Relaxed structures: Zr3Ni4Bi2Sb2

One point defect at a time was put into Zr3Ni4Bi2Sb2: Zr vacancy (site 1 of 2); Bi-on-Zr antisite (site 1 of 2). The perfect cell has 33 atoms. Its lattice was held, and the atoms relaxed.

Zr3Ni4Bi2Sb2 (Fmm2), relaxed in r2SCAN:
{"group": "Fmm2", "cell": {"a": 8.655, "b": 8.655, "c": 12.205}, "sites": [["Bi", "8b", 0.25, 0.25, 0.5], ["Ni", "8c", 0, 0.238, 0.1334], ["Ni", "8d", 0.238, 0, 0.8666], ["Sb", "4a", 0, 0, 0.262], ["Sb", "4a", 0, 0, 0.7381], ["Zr", "4a", 0, 0, 0], ["Zr", "8b", 0.25, 0.25, 0.25]]}

Zr3Ni4Bi2Sb2 (Fmm2), relaxed in PBEsol:
{"group": "Fmm2", "cell": {"a": 8.591, "b": 8.591, "c": 12.12}, "sites": [["Bi", "8b", 0.25, 0.25, 0.5], ["Ni", "8c", 0, 0.2381, 0.8669], ["Ni", "8d", 0.2381, 0, 0.1331], ["Sb", "4a", 0, 0, 0.2626], ["Sb", "4a", 0, 0, 0.7375], ["Zr", "4a", 0, 0, 0], ["Zr", "8b", 0.25, 0.25, 0.25]]}

Zr3Ni4Bi2Sb2 (Fmm2), relaxed in r2SCAN+SOC:
{"group": "Fmm2", "cell": {"a": 8.655, "b": 8.655, "c": 12.199}, "sites": [["Bi", "8b", 0.25, 0.25, 0.5], ["Ni", "8c", 0, 0.238, 0.8665], ["Ni", "8d", 0.238, 0, 0.1335], ["Sb", "4a", 0, 0, 0.2619], ["Sb", "4a", 0, 0, 0.7381], ["Zr", "4a", 0, 0, 0], ["Zr", "8b", 0.25, 0.25, 0.25]]}

A neutral Zr vacancy (site 1 of 2) in Zr3Ni4Bi2Sb2 (Fmm2), 33-atom cell, relaxed in r2SCAN:
{"group": "Fmm2", "cell": {"a": 8.655, "b": 25.964, "c": 12.205}, "sites": [["Bi", "8b", 0.25, 0.25, 0.4991], ["Bi", "16e", 0.2435, 0.08, 0.0003], ["Ni", "8c", 0, 0.0792, 0.8623], ["Ni", "8c", 0, 0.0876, 0.3687], ["Ni", "8c", 0, 0.2463, 0.3664], ["Ni", "8d", 0.2368, 0, 0.137], ["Ni", "16e", 0.2379, 0.1665, 0.6323], ["Sb", "4a", 0, 0, 0.2647], ["Sb", "4a", 0, 0, 0.7395], ["Sb", "8c", 0, 0.1666, 0.761], ["Sb", "8c", 0, 0.1668, 0.2381], ["Zr", "8b", 0.25, 0.25, 0.2493], ["Zr", "8c", 0, 0.1655, 0.5003], ["Zr", "16e", 0.2468, 0.0835, 0.2503]]}

A neutral Zr vacancy (site 1 of 2) in Zr3Ni4Bi2Sb2 (Fmm2), 33-atom cell, relaxed in PBEsol:
{"group": "Fmm2", "cell": {"a": 8.591, "b": 25.774, "c": 12.12}, "sites": [["Bi", "8b", 0.25, 0.25, 0.0011], ["Bi", "16e", 0.2427, 0.0797, 0.9997], ["Ni", "8c", 0, 0.0794, 0.1375], ["Ni", "8c", 0, 0.0876, 0.6308], ["Ni", "8c", 0, 0.2461, 0.6335], ["Ni", "8d", 0.2363, 0, 0.8629], ["Ni", "16e", 0.238, 0.1664, 0.3683], ["Sb", "4a", 0, 0, 0.2602], ["Sb", "4a", 0, 0, 0.734], ["Sb", "8c", 0, 0.1667, 0.7627], ["Sb", "8c", 0, 0.1667, 0.2385], ["Zr", "8b", 0.25, 0.25, 0.251], ["Zr", "8c", 0, 0.1655, 0.4999], ["Zr", "16e", 0.2471, 0.0836, 0.7495]]}

A neutral Zr vacancy (site 1 of 2) in Zr3Ni4Bi2Sb2 (Fmm2), 33-atom cell, relaxed in r2SCAN+SOC:
{"group": "Fmm2", "cell": {"a": 8.655, "b": 25.964, "c": 12.199}, "sites": [["Bi", "8b", 0.25, 0.25, 0.0008], ["Bi", "16e", 0.2434, 0.0802, 0.9998], ["Ni", "8c", 0, 0.0795, 0.1377], ["Ni", "8c", 0, 0.0874, 0.6315], ["Ni", "8c", 0, 0.2462, 0.6336], ["Ni", "8d", 0.2379, 0, 0.8631], ["Ni", "16e", 0.238, 0.1664, 0.3675], ["Sb", "4a", 0, 0, 0.2605], ["Sb", "4a", 0, 0, 0.7368], ["Sb", "8c", 0, 0.1667, 0.2389], ["Sb", "8c", 0, 0.1668, 0.7617], ["Zr", "8b", 0.25, 0.25, 0.2506], ["Zr", "8c", 0, 0.1655, 0.4996], ["Zr", "16e", 0.2473, 0.0835, 0.7497]]}

A neutral Bi-on-Zr antisite (site 1 of 2) in Zr3Ni4Bi2Sb2 (Fmm2), 33-atom cell, relaxed in r2SCAN:
{"group": "Fmm2", "cell": {"a": 8.655, "b": 25.964, "c": 12.205}, "sites": [["Bi", "4a", 0, 0, 0.9969], ["Bi", "8b", 0.25, 0.25, 0.0005], ["Bi", "16e", 0.2452, 0.0859, 0.5001], ["Ni", "8c", 0, 0.081, 0.8624], ["Ni", "8c", 0, 0.0883, 0.367], ["Ni", "8c", 0, 0.2467, 0.3674], ["Ni", "8d", 0.2395, 0, 0.1344], ["Ni", "16e", 0.2385, 0.1677, 0.6342], ["Sb", "4a", 0, 0, 0.2717], ["Sb", "4a", 0, 0, 0.7283], ["Sb", "8c", 0, 0.1672, 0.7613], ["Sb", "8c", 0, 0.1672, 0.2388], ["Zr", "8b", 0.25, 0.25, 0.2513], ["Zr", "8c", 0, 0.1689, 0.5009], ["Zr", "16e", 0.25, 0.084, 0.2494]]}

A neutral Bi-on-Zr antisite (site 1 of 2) in Zr3Ni4Bi2Sb2 (Fmm2), 33-atom cell, relaxed in PBEsol:
{"group": "Fmm2", "cell": {"a": 8.591, "b": 25.774, "c": 12.12}, "sites": [["Bi", "4a", 0, 0, 0.0031], ["Bi", "8b", 0.25, 0.25, 0.4996], ["Bi", "16e", 0.2453, 0.0859, 0.4998], ["Ni", "8c", 0, 0.0812, 0.1373], ["Ni", "8c", 0, 0.0884, 0.6328], ["Ni", "8c", 0, 0.2467, 0.6324], ["Ni", "8d", 0.2396, 0, 0.8655], ["Ni", "16e", 0.2385, 0.1677, 0.3661], ["Sb", "4a", 0, 0, 0.2721], ["Sb", "4a", 0, 0, 0.728], ["Sb", "8c", 0, 0.1673, 0.7619], ["Sb", "8c", 0, 0.1673, 0.2381], ["Zr", "8b", 0.25, 0.25, 0.2487], ["Zr", "8c", 0, 0.1689, 0.4992], ["Zr", "16e", 0.2499, 0.084, 0.2505]]}

A neutral Bi-on-Zr antisite (site 1 of 2) in Zr3Ni4Bi2Sb2 (Fmm2), 33-atom cell, relaxed in r2SCAN+SOC:
{"group": "Fmm2", "cell": {"a": 8.655, "b": 25.964, "c": 12.199}, "sites": [["Bi", "4a", 0, 0, 0.0033], ["Bi", "8b", 0.25, 0.25, 0.4993], ["Bi", "16e", 0.2449, 0.0862, 0.5], ["Ni", "8c", 0, 0.0806, 0.1382], ["Ni", "8c", 0, 0.0884, 0.6329], ["Ni", "8c", 0, 0.2468, 0.6325], ["Ni", "8d", 0.2388, 0, 0.866], ["Ni", "16e", 0.2386, 0.1677, 0.3654], ["Sb", "4a", 0, 0, 0.2728], ["Sb", "4a", 0, 0, 0.7284], ["Sb", "8c", 0, 0.1671, 0.2384], ["Sb", "8c", 0, 0.1672, 0.7609], ["Zr", "8b", 0.25, 0.25, 0.2485], ["Zr", "8c", 0, 0.169, 0.4987], ["Zr", "16e", 0.2497, 0.0838, 0.7508]]}
